Relaxed structures: MgLaPt2Al2

Films of MgLaPt2Al2 were cut with (10-10) or (11-20) faces. Each has the bulk's composition, and bare surfaces. The in-plane lattice was held at the bulk's, and all atoms relaxed.

The (10-10) surface of MgLaPt2Al2 (P-3m1), 11.4 Å film, relaxed in r2SCAN (VASP):
18
Lattice="4.3754 0 0 0 7.1548 0 0 0 23.1314" pbc="T T F"
Al 0 2.37 6.515
Pt 0 4.862 6.756
Mg 2.188 3.637 7.693
La 2.188 7.078 7.759
Pt 0 2.014 9.025
Al 0 4.78 9.124
Al 2.188 2.322 10.225
Pt 2.188 5.012 10.36
La 0 0 11.566
Mg 0 3.577 11.566
Pt 2.188 2.143 12.772
Al 2.188 4.833 12.907
Al 0 2.375 14.007
Pt 0 5.141 14.106
La 2.188 0.077 15.372
Mg 2.188 3.518 15.439
Pt 0 2.293 16.375
Al 0 4.785 16.616

The (10-10) surface of MgLaPt2Al2 (P-3m1), 11.4 Å film, relaxed in PBEsol (VASP):
18
Lattice="4.3877 0 0 0 6.9462 0 0 0 23.1314" pbc="T T F"
Al 0 2.284 6.502
Pt 0 4.788 6.742
Mg 2.194 3.526 7.673
La 2.194 6.887 7.732
Pt 0 1.955 9.042
Al 0 4.674 9.114
Al 2.194 2.226 10.236
Pt 2.194 4.901 10.342
La 0 0 11.566
Mg 0 3.473 11.566
Pt 2.194 2.046 12.789
Al 2.194 4.72 12.896
Al 0 2.272 14.017
Pt 0 4.991 14.089
La 2.194 0.059 15.399
Mg 2.194 3.42 15.458
Pt 0 2.158 16.389
Al 0 4.663 16.63

The (11-20) surface of MgLaPt2Al2 (P-3m1), 8.8 Å film, relaxed in r2SCAN (VASP):
24
Lattice="7.1548 0 0 0 7.5784 0 0 0 19.5805" pbc="T T F"
Al 4.641 1.111 6.432
Mg 3.577 3.789 6.418
Al 2.514 6.467 6.432
Pt 2.154 1.378 6.682
La 0 3.789 6.678
Pt 5.001 6.201 6.682
La 0 0 8.567
Pt 5.073 2.468 8.615
Pt 2.081 5.111 8.615
Mg 3.577 0 8.723
Al 2.329 2.581 8.77
Al 4.826 4.997 8.77
Al 4.826 1.208 10.81
Al 2.329 6.37 10.81
Mg 3.577 3.789 10.857
Pt 2.081 1.322 10.966
La 0 3.789 11.014
Pt 5.073 6.257 10.966
La 0 0 12.902
Pt 5.001 2.411 12.898
Pt 2.154 5.167 12.898
Al 2.514 2.678 13.148
Al 4.641 4.9 13.148
Mg 3.577 0 13.163

The (11-20) surface of MgLaPt2Al2 (P-3m1), 8.8 Å film, relaxed in PBEsol (VASP):
24
Lattice="6.9462 0 0 0 7.5997 0 0 0 19.5805" pbc="T T F"
Al 4.561 1.129 6.413
Mg 3.473 3.8 6.366
Al 2.385 6.471 6.413
Pt 2.072 1.376 6.669
La 0 3.8 6.668
Pt 4.874 6.223 6.669
La 0 0 8.575
Pt 4.952 2.477 8.63
Pt 1.994 5.122 8.63
Mg 3.473 0 8.701
Al 2.247 2.593 8.757
Al 4.7 5.006 8.757
Al 4.7 1.206 10.824
Al 2.247 6.393 10.824
Mg 3.473 3.8 10.879
Pt 1.994 1.322 10.95
La 0 3.8 11.006
Pt 4.952 6.277 10.95
La 0 0 12.913
Pt 4.874 2.424 12.912
Pt 2.072 5.176 12.912
Mg 3.473 0 13.215
Al 2.385 2.671 13.167
Al 4.561 4.929 13.167
